Crystal record: Sr3Mg2Ag2As4 (P-3m1)

Sr3Mg2Ag2As4 was derived from Sr3Mg2Cu2As4 (P-3m1) by replacing Cu by Ag.

The geometry is from HSE06 (VASP, 520 eV cutoff) under symmetry constraints. Values from r2SCAN (VASP) follow a separate relaxation.

Computing times, on virtual CPUs of a shared Intel Xeon server
Method | k-points | One run
HSE06 (VASP) | 4×4×1 | 4.5 min on 6 CPUs
r2SCAN (VASP) | 6×6×2 | 5.5 min on 2 CPUs
r2SCAN+rVV10 (VASP) | 6×6×2 | 6.3 min on 16 CPUs
r2SCAN0 (VASP) | 4×4×1 | 95 s on 8 CPUs
One run is the wall time to compute the 11-atom cell from scratch, at fixed geometry with those k-points, plus any analysis of its bands, orbitals and charges, which differs between methods. Semilocal runs correct the energies, forces and stresses of HSE06 (VASP) for a coarse k-mesh, and a single run's time leaves them out.

The HSE06 k-mesh is coarse, which can put its gap about 0.05 eV off. A review of the runs doubts the band gap from LDA (FLEUR), as the result may owe much to the strain of another method's geometry.

The crystal is trigonal (P-3m1). Its primitive cell in JSON:
{"lattice_angstrom": [[4.4953, 0.0, 0.0], [-2.2476, 3.893, 0.0], [0.0, 0.0, 15.7999]], "species": ["Mg", "Mg", "Ag", "Ag", "As", "As", "As", "As", "Sr", "Sr", "Sr"], "fractional": [[0.3333, 0.6667, 0.4398], [0.6667, 0.3333, 0.5602], [0.3333, 0.6667, 0.8656], [0.6667, 0.3333, 0.1344], [0.3333, 0.6667, 0.1338], [0.6667, 0.3333, 0.8662], [0.3333, 0.6667, 0.6106], [0.6667, 0.3333, 0.3894], [0.0, 0.0, 0.0], [0.0, 0.0, 0.2677], [0.0, 0.0, 0.7323]]}

Method | Band gap (eV) | Formation energy (eV/atom) | Volume per atom (Å³)
HSE06 | 0.79 | −0.990 | 25.14
r2SCAN | 0.51 | −1.032 | 25.08

In HSE06 the gap is direct; the valence edge is mainly As p and Ag d; the conduction edge is mainly As s and Ag s. r2SCAN0 typically makes a semiconductor's gap 0.7 eV too wide. The hybrid r2SCAN0 in the program VASP disagrees on the band gap, giving 1.68 eV. All-electron LDA in the program FLEUR disagrees on the band gap, giving 0.00 eV.

At 0 K, the machine-learned potential PET-OMat-S+D3(BJ) finds no imaginary vibration in a supercell of 44 atoms.